Crystal record: Cd2GeSiN4 (I-42m)

Cd2GeSiN4 was built from Zn2GeSiN4 (I-42m) by replacing Zn by Cd.

r2SCAN: meta-GGA DFT (VASP), gave the structure
HSE06: hybrid DFT (VASP), at the r2SCAN geometry
PBEsol: plane-wave DFT (VASP), relaxed for itself
RPA@r2SCAN: random-phase approximation (VASP), at the r2SCAN geometry

Computing times, on virtual CPUs of a shared Intel Xeon server
Method | k-points | One run
r2SCAN (VASP) | 12×12×12 | not given
r2SCAN (GPAW) | 12×12×12 | 14 min on 8 CPUs
PBEsol (VASP) | 12×12×12 | not given
TASK (GPAW) | 12×12×12 | 5.8 min on 8 CPUs
B3PW91 (VASP) | 4×4×4 | not given
HSE06 (VASP) | 6×6×6 | not given
RPA@r2SCAN (VASP) | n/a | not given
One run is the wall time to compute the 8-atom cell from scratch, at fixed geometry with those k-points, plus any analysis of its bands, orbitals and charges, which differs between methods. Semilocal runs correct the energies, forces and stresses of B3PW91 (VASP) for a coarse k-mesh, and a single run's time leaves them out. The RPA's time for a cell covers about twenty starts of its program, on the primitive cell and several k-meshes, which count as one run.

The RPA's numerical error is about 5 meV per atom in a crystal with a clear gap and 15 in one without, or at times three times that, so it doesn't resolve smaller differences.

{"space_group": "I-42m (No. 121)", "abc_angstrom": [4.386, 4.386, 10.344], "angles": [90, 90, 90], "sites": [["N", "8i", 0.2618, 0.2618, 0.094], ["Si", "2b", 0, 0, 0.5], ["Cd", "4d", 0, 0.5, 0.25], ["Ge", "2a", 0, 0, 0]]}

Cd has 4 N at 2.24 Å; Si has 4 N at 1.77 Å; Ge has 4 N at 1.89 Å.

At 0 K, the machine-learned potential PET-OMat-S finds no imaginary vibration in a supercell of 64 atoms.

Property | r2SCAN | HSE06 | PBEsol | RPA@r2SCAN
Band gap (eV) | 0.79 | 1.68 | 0.48 | n/a
Formation energy (eV/atom) | −0.294 | n/a | −0.265 | −0.222
Volume per atom (Å³) | 12.44 | n/a | 12.36 | n/a
Harmonic-mean electron mass (m_e) | 0.171 | n/a | 0.141 | n/a
Harmonic-mean hole mass (m_e) | 1.45 | n/a | 1.39 | n/a

In r2SCAN the gap is indirect; the valence edge is mainly N p; the conduction edge is mainly N s and Cd s. In GPAW, r2SCAN gives a formation energy of −0.245 eV/atom.